Relaxed structures: ScSbTe3

Films of ScSbTe3 with (010) faces were cut to different thicknesses. Each has the bulk's composition, and bare surfaces. Indices refer to the conventional cell of the ordered crystal (Pnma). The in-plane lattice was held at the bulk's, and all atoms relaxed.

ScSbTe3 (Pnma), relaxed in PBEsol (VASP):
{"group": "Pnma", "cell": {"a": 10.39, "b": 4.17, "c": 14.346}, "sites": [["Sb", "4c", 0.042, 0.25, 0.3544], ["Sc", "4c", 0.1544, 0.25, 0.9667], ["Te", "4c", 0.0102, 0.75, 0.8763], ["Te", "4c", 0.1649, 0.25, 0.5367], ["Te", "4c", 0.2115, 0.75, 0.2887]]}

The (010) surface of ScSbTe3 (Pnma), 4.2 Å film, relaxed in r2SCAN (VASP):
20
Lattice="15.0367 0 0 0 10.6091 0 0 0 15.1029" pbc="T T F"
Te 13.053 2.983 5.323
Te 9.502 8.288 5.323
Te 7.072 1.294 5.957
Te 0.446 6.598 5.957
Te 1.925 0.532 6.881
Te 5.593 5.837 6.881
Sb 13.051 5.122 7.015
Sb 9.504 10.427 7.015
Sc 14.501 1.71 7.371
Sc 8.054 7.014 7.371
Sc 6.982 3.595 7.732
Sc 0.536 8.899 7.732
Sb 5.533 0.182 8.088
Sb 1.985 5.487 8.088
Te 9.443 4.772 8.222
Te 13.112 10.077 8.222
Te 14.591 4.011 9.145
Te 7.964 9.315 9.145
Te 5.534 2.321 9.78
Te 1.984 7.626 9.78

The (010) surface of ScSbTe3 (Pnma), 4.2 Å film, relaxed in PBEsol (VASP):
20
Lattice="14.3464 0 0 0 10.3896 0 0 0 15.1029" pbc="T T F"
Te 12.288 2.817 5.388
Te 9.232 8.012 5.388
Te 6.691 1.232 5.943
Te 0.482 6.427 5.943
Te 1.947 0.53 6.924
Te 5.226 5.725 6.924
Sb 12.257 4.994 7.056
Sb 9.262 10.189 7.056
Sc 13.82 1.732 7.413
Sc 7.7 6.927 7.413
Sc 6.647 3.463 7.69
Sc 0.527 8.658 7.69
Sb 5.084 0.201 8.047
Sb 2.089 5.396 8.047
Te 9.12 4.665 8.179
Te 12.399 9.859 8.179
Te 13.864 3.963 9.16
Te 7.655 9.157 9.16
Te 5.115 2.377 9.715
Te 2.059 7.572 9.715

The (010) surface of ScSbTe3 (Pnma), 6.3 Å film, relaxed in r2SCAN (VASP):
30
Lattice="15.0367 0 0 0 10.6091 0 0 0 17.2058" pbc="T T F"
Te 12.387 3.352 6.216
Te 5.99 5.262 6.209
Te 10.168 8.657 6.216
Te 1.529 10.567 6.209
Sb 5.682 0.555 6.553
Te 7.92 1.952 6.594
Sb 1.837 5.86 6.553
Te 14.636 7.257 6.594
Sc 14.383 1.478 6.797
Sc 8.172 6.783 6.797
Te 4.328 1.959 8.603
Te 0.734 3.304 8.603
Sc 6.752 3.825 8.603
Sb 13.246 4.581 8.603
Te 9.427 5.084 8.603
Te 3.191 7.263 8.603
Te 6.784 8.608 8.603
Sc 0.766 9.13 8.603
Sb 9.309 9.885 8.603
Te 13.128 10.388 8.603
Sc 14.383 1.478 10.409
Sc 8.172 6.783 10.409
Te 7.92 1.952 10.612
Te 14.636 7.257 10.612
Sb 5.682 0.555 10.653
Sb 1.837 5.86 10.653
Te 12.387 3.352 10.989
Te 5.99 5.262 10.997
Te 10.168 8.657 10.989
Te 1.529 10.567 10.997

The (010) surface of ScSbTe3 (Pnma), 6.3 Å film, relaxed in PBEsol (VASP):
30
Lattice="14.3464 0 0 0 10.3896 0 0 0 17.2058" pbc="T T F"
Te 11.7 3.251 6.202
Te 9.819 8.446 6.202
Te 1.609 0.008 6.339
Te 5.564 5.203 6.339
Sb 5.585 0.516 6.584
Sb 1.588 5.711 6.584
Te 7.848 1.92 6.689
Te 13.672 7.114 6.689
Sc 13.711 1.441 6.788
Sc 7.808 6.636 6.788
Te 4.11 1.839 8.603
Te 0.726 3.295 8.603
Sc 6.461 3.682 8.603
Sb 12.47 4.544 8.603
Te 9.114 5.021 8.603
Te 3.063 7.033 8.603
Te 6.447 8.49 8.603
Sc 0.712 8.877 8.603
Sb 9.049 9.739 8.603
Te 12.406 10.215 8.603
Sc 13.711 1.441 10.418
Sc 7.808 6.636 10.418
Te 7.848 1.92 10.517
Te 13.672 7.114 10.517
Sb 5.585 0.516 10.622
Sb 1.588 5.711 10.622
Te 1.609 0.008 10.867
Te 5.564 5.203 10.867
Te 11.7 3.251 11.004
Te 9.819 8.446 11.004

The (010) surface of ScSbTe3 (Pnma), 8.4 Å film, relaxed in r2SCAN (VASP):
40
Lattice="15.0367 0 0 0 10.6091 0 0 0 19.3087" pbc="T T F"
Te 13.882 3.386 5.087
Te 8.673 8.69 5.087
Te 5.168 5.269 6.462
Te 2.351 10.574 6.462
Te 6.568 1.597 6.618
Te 0.951 6.901 6.618
Sc 0.117 1.66 6.843
Sc 7.402 6.965 6.843
Sb 13.936 4.958 7.361
Sb 8.619 10.263 7.361
Te 8.973 5.098 8.149
Te 13.582 10.403 8.149
Sb 4.493 0.452 8.284
Sb 3.025 5.756 8.284
Sc 6.477 3.776 8.735
Sc 1.042 9.081 8.735
Te 0.672 3.379 8.941
Te 6.846 8.684 8.941
Te 11.605 2.593 9.469
Te 10.95 7.898 9.469
Te 4.087 2.711 9.839
Te 3.431 8.016 9.839
Te 8.19 1.925 10.367
Te 14.365 7.23 10.367
Sc 13.995 1.528 10.574
Sc 8.56 6.833 10.574
Sb 12.011 4.853 11.024
Sb 10.544 10.157 11.024
Te 1.454 0.206 11.159
Te 6.064 5.511 11.159
Sb 6.418 0.346 11.948
Sb 1.1 5.651 11.948
Sc 7.635 3.645 12.466
Sc 14.92 8.949 12.466
Te 14.086 3.708 12.69
Te 8.469 9.012 12.69
Te 12.686 0.035 12.847
Te 9.869 5.34 12.847
Te 6.364 1.919 14.221
Te 1.154 7.223 14.221

The (010) surface of ScSbTe3 (Pnma), 8.4 Å film, relaxed in PBEsol (VASP):
40
Lattice="14.3464 0 0 0 10.3896 0 0 0 19.3087" pbc="T T F"
Te 12.741 3.336 5.306
Te 8.779 8.531 5.306
Te 5.083 5.155 6.332
Te 2.09 10.349 6.332
Te 6.453 1.55 6.65
Te 0.72 6.745 6.65
Sc 14.268 1.67 6.866
Sc 7.251 6.865 6.866
Sb 13.048 4.848 7.598
Sb 8.471 10.043 7.598
Sb 4.257 0.365 8.151
Te 8.746 5.005 8.238
Sb 2.917 5.56 8.151
Te 12.774 10.199 8.238
Sc 6.252 3.727 8.658
Sc 0.921 8.922 8.658
Te 0.691 3.294 8.95
Te 6.482 8.489 8.95
Te 11.065 2.561 9.563
Te 10.454 7.756 9.563
Te 3.892 2.633 9.746
Te 3.281 7.828 9.746
Te 7.864 1.901 10.359
Te 13.656 7.096 10.359
Sc 13.425 1.468 10.65
Sc 8.094 6.662 10.65
Te 1.573 0.19 11.071
Te 5.6 5.385 11.071
Sb 11.43 4.83 11.158
Sb 10.09 10.025 11.158
Sb 5.875 0.347 11.711
Sb 1.298 5.542 11.711
Sc 7.095 3.525 12.442
Sc 0.078 8.719 12.442
Te 13.626 3.644 12.659
Te 7.894 8.839 12.659
Te 12.256 0.04 12.976
Te 9.263 5.235 12.976
Te 5.568 1.859 14.003
Te 1.606 7.053 14.003
